Relaxed structures: YFe3

A uniaxial stress strained YFe3 along [0001]. Positive strain is tensile. The atoms and the rest of the lattice relaxed, so that the only stress is the imposed one.

YFe3 (R-3m), -0.75% uniaxial strain along [0001], spin-polarized, relaxed in r2SCAN:
{"group": "R-3m", "cell": {"a": 5.203, "c": 24.18}, "sites": [["Fe", "3b", 0, 0, 0.5], ["Fe", "6c", 0, 0, 0.3326], ["Fe", "18h", 0.0027, 0.5013, 0.0803], ["Y", "3a", 0, 0, 0], ["Y", "6c", 0, 0, 0.1422]]}

YFe3 (R-3m), -0.75% uniaxial strain along [0001], spin-polarized, relaxed in PBEsol:
{"group": "R-3m", "cell": {"a": 4.993, "c": 23.642}, "sites": [["Fe", "3b", 0, 0, 0.5], ["Fe", "6c", 0, 0, 0.3328], ["Fe", "18h", 0.0001, 0.5001, 0.081], ["Y", "3a", 0, 0, 0], ["Y", "6c", 0, 0, 0.142]]}

YFe3 (R-3m), +0.75% uniaxial strain along [0001], spin-polarized, relaxed in r2SCAN:
{"group": "R-3m", "cell": {"a": 5.183, "c": 24.545}, "sites": [["Fe", "3b", 0, 0, 0.5], ["Fe", "6c", 0, 0, 0.3325], ["Fe", "18h", 0.0029, 0.5014, 0.0801], ["Y", "3a", 0, 0, 0], ["Y", "6c", 0, 0, 0.1421]]}

YFe3 (R-3m), +0.75% uniaxial strain along [0001], spin-polarized, relaxed in PBEsol:
{"group": "R-3m", "cell": {"a": 4.97, "c": 23.999}, "sites": [["Fe", "3b", 0, 0, 0.5], ["Fe", "6c", 0, 0, 0.3326], ["Fe", "18h", 0.0001, 0.5001, 0.0809], ["Y", "3a", 0, 0, 0], ["Y", "6c", 0, 0, 0.1419]]}

YFe3 (R-3m), +1.5% uniaxial strain along [0001], spin-polarized, relaxed in r2SCAN:
{"group": "R-3m", "cell": {"a": 5.174, "c": 24.728}, "sites": [["Fe", "3b", 0, 0, 0.5], ["Fe", "6c", 0, 0, 0.3325], ["Fe", "18h", 0.0029, 0.5015, 0.08], ["Y", "3a", 0, 0, 0], ["Y", "6c", 0, 0, 0.142]]}

YFe3 (R-3m), +1.5% uniaxial strain along [0001], spin-polarized, relaxed in PBEsol:
{"group": "R-3m", "cell": {"a": 4.96, "c": 24.178}, "sites": [["Fe", "3b", 0, 0, 0.5], ["Fe", "6c", 0, 0, 0.3326], ["Fe", "18h", 0.0002, 0.5001, 0.0809], ["Y", "3a", 0, 0, 0], ["Y", "6c", 0, 0, 0.1418]]}

YFe3 (R-3m), +1.5% uniaxial strain along [0001], other dimensions held, spin-polarized, relaxed in r2SCAN:
{"group": "R-3m", "cell": {"a": 5.193, "c": 24.728}, "sites": [["Fe", "3b", 0, 0, 0.5], ["Fe", "6c", 0, 0, 0.3325], ["Fe", "18h", 0.0031, 0.5015, 0.0799], ["Y", "3a", 0, 0, 0], ["Y", "6c", 0, 0, 0.142]]}

YFe3 (R-3m), +1.5% uniaxial strain along [0001], other dimensions held, spin-polarized, relaxed in PBEsol:
{"group": "R-3m", "cell": {"a": 4.981, "c": 24.178}, "sites": [["Fe", "3b", 0, 0, 0.5], ["Fe", "6c", 0, 0, 0.3326], ["Fe", "18h", 0.0003, 0.5002, 0.0809], ["Y", "3a", 0, 0, 0], ["Y", "6c", 0, 0, 0.1418]]}
